Relaxed structures: TaPt3S6Se2

Biaxial strain was applied to TaPt3S6Se2 in the (100) plane. Positive strain is tensile. Indices refer to the conventional cell of the ordered crystal (P2/m). The atoms and the rest of the lattice relaxed, so that the only stress is the imposed one.

TaPt3S6Se2 (P2/m), -2% biaxial strain in the (100) plane, relaxed in PBE+D3(BJ) (VASP):
{"group": "P2/m", "cell": {"a": 5.367, "b": 3.491, "c": 11.957, "beta": 90.22}, "sites": [["Pt", "1f", 0, 0.5, 0.5], ["Pt", "2m", 0.0113, 0, 0.7627], ["S", "2m", 0.2767, 0, 0.0778], ["S", "2n", 0.2153, 0.5, 0.3275], ["S", "2n", 0.2715, 0.5, 0.8363], ["Se", "2m", 0.2749, 0, 0.5861], ["Ta", "1b", 0, 0.5, 0]]}

TaPt3S6Se2 (P2/m), -1% biaxial strain in the (100) plane, relaxed in PBE+D3(BJ) (VASP):
{"group": "P2/m", "cell": {"a": 5.294, "b": 3.527, "c": 12.079, "beta": 90.2}, "sites": [["Pt", "1f", 0, 0.5, 0.5], ["Pt", "2m", 0.0099, 0, 0.7607], ["S", "2m", 0.2752, 0, 0.0787], ["S", "2n", 0.2175, 0.5, 0.3284], ["S", "2n", 0.2682, 0.5, 0.8356], ["Se", "2m", 0.2743, 0, 0.5859], ["Ta", "1b", 0, 0.5, 0]]}

TaPt3S6Se2 (P2/m), +1% biaxial strain in the (100) plane, relaxed in PBE+D3(BJ) (VASP):
{"group": "P2/m", "cell": {"a": 5.157, "b": 3.598, "c": 12.323, "beta": 90.19}, "sites": [["Pt", "1f", 0, 0.5, 0.5], ["Pt", "2m", 0.0071, 0, 0.7574], ["S", "2m", 0.2725, 0, 0.0803], ["S", "2n", 0.2209, 0.5, 0.33], ["S", "2n", 0.2616, 0.5, 0.8344], ["Se", "2m", 0.273, 0, 0.5855], ["Ta", "1b", 0, 0.5, 0]]}

TaPt3S6Se2 (P2/m), +2% biaxial strain in the (100) plane, relaxed in PBE+D3(BJ) (VASP):
{"group": "P2/m", "cell": {"a": 5.09, "b": 3.633, "c": 12.445, "beta": 90.18}, "sites": [["Pt", "1f", 0, 0.5, 0.5], ["Pt", "2m", 0.0058, 0, 0.7561], ["S", "2m", 0.2713, 0, 0.0809], ["S", "2n", 0.2224, 0.5, 0.3307], ["S", "2n", 0.2586, 0.5, 0.8338], ["Se", "2m", 0.2725, 0, 0.5853], ["Ta", "1b", 0, 0.5, 0]]}

TaPt3S6Se2 (P2/m), +2% biaxial strain in the (100) plane, other dimensions held, relaxed in PBE+D3(BJ) (VASP):
{"group": "P2/m", "cell": {"a": 5.224, "b": 3.633, "c": 12.445, "beta": 90.21}, "sites": [["Pt", "1f", 0, 0.5, 0.5], ["Pt", "2m", 0.0068, 0, 0.7561], ["S", "2m", 0.2652, 0, 0.0813], ["S", "2n", 0.2162, 0.5, 0.3304], ["S", "2n", 0.2542, 0.5, 0.8342], ["Se", "2m", 0.2664, 0, 0.5853], ["Ta", "1b", 0, 0.5, 0]]}
